Computed properties of LiSc2O3H (Immm)

This crystal was modelled from LiLa2O3H (Immm) by replacing La by Sc.

The geometry is from PBEsol (our DFT code, 420 eV cutoff) under symmetry constraints. Values from the hybrid HSE06 (our DFT code), the machine-learned potential MACE-MPA-0 and r2SCAN (our DFT code) follow a separate relaxation.

Computing times, on virtual CPUs of a shared AMD EPYC server
Method | k-points | One run
PBEsol (our DFT code) | 10×10×10 | 27 s on 1 CPU
r2SCAN (our DFT code) | 10×10×10 | 28 s on 1 CPU
mBEEF (VASP) | 10×10×10 | not given
HSE06 (our DFT code) | 10×10×10 | 95 s on 12 CPUs
RPA@r2SCAN (VASP) | n/a | not given
MACE-MPA-0 | n/a | under 1 s on 1 CPU
One run is the wall time to compute the 7-atom cell from scratch, at fixed geometry with those k-points, plus any analysis of its bands, orbitals and charges, which differs between methods. The RPA's time for a cell covers about twenty starts of its program, on the primitive cell and several k-meshes, which count as one run.

A machine-learned potential finds that this structure, once disturbed, distorts and gains at least 110 meV per atom.

Property | Method and value
Band gap (eV) | PBEsol gives 1.53, HSE06 gives 2.91, r2SCAN gives 2.03
Formation energy (eV/atom) | PBEsol gives −2.512, HSE06 gives −2.544, MACE-MPA-0 gives −2.512, r2SCAN gives −2.654
Volume per atom (Å³) | PBEsol gives 8.54, HSE06 gives 8.64, MACE-MPA-0 gives 8.75, r2SCAN gives 8.68
Bulk modulus (GPa) | PBEsol gives 168, MACE-MPA-0 gives 141, r2SCAN gives 170
Harmonic-mean electron mass (m_e) | PBEsol gives 0.700, HSE06 gives 0.720, r2SCAN gives 0.789
Harmonic-mean hole mass (m_e) | PBEsol gives 0.69, HSE06 gives 0.71, r2SCAN gives 0.74
Shear modulus (GPa) | PBEsol gives 110, MACE-MPA-0 gives 102, r2SCAN gives 111

In PBEsol the gap is indirect; the valence edge is mainly O p and H s; the conduction edge is mainly Sc d.

At 0 K, PBEsol finds a vibration that is very soft or unstable. The RPA's numerical error is about 5 meV per atom in a crystal with a clear gap and 15 in one without, or at times three times that, so it doesn't resolve smaller differences. In RPA@r2SCAN (VASP), at the PBEsol geometry and so with some strain energy, this crystal's formation energy from the elements is −2.642 eV/atom.

The crystal is orthorhombic, Immm (No. 71), with a = 3.129 Å, b = 3.422 Å, c = 11.169 Å. Its sites are H 2b (1/2, 0, 0); Li 2a (0, 0, 0); O 2d (0, 1/2, 0), 4i (0, 0, 0.1798); Sc 4i (0, 0, 0.3635). Li has 2 H at 1.56 and 4 O at 1.71 to 2.01 Å; Sc has 7 O at 2.05 to 2.37 Å.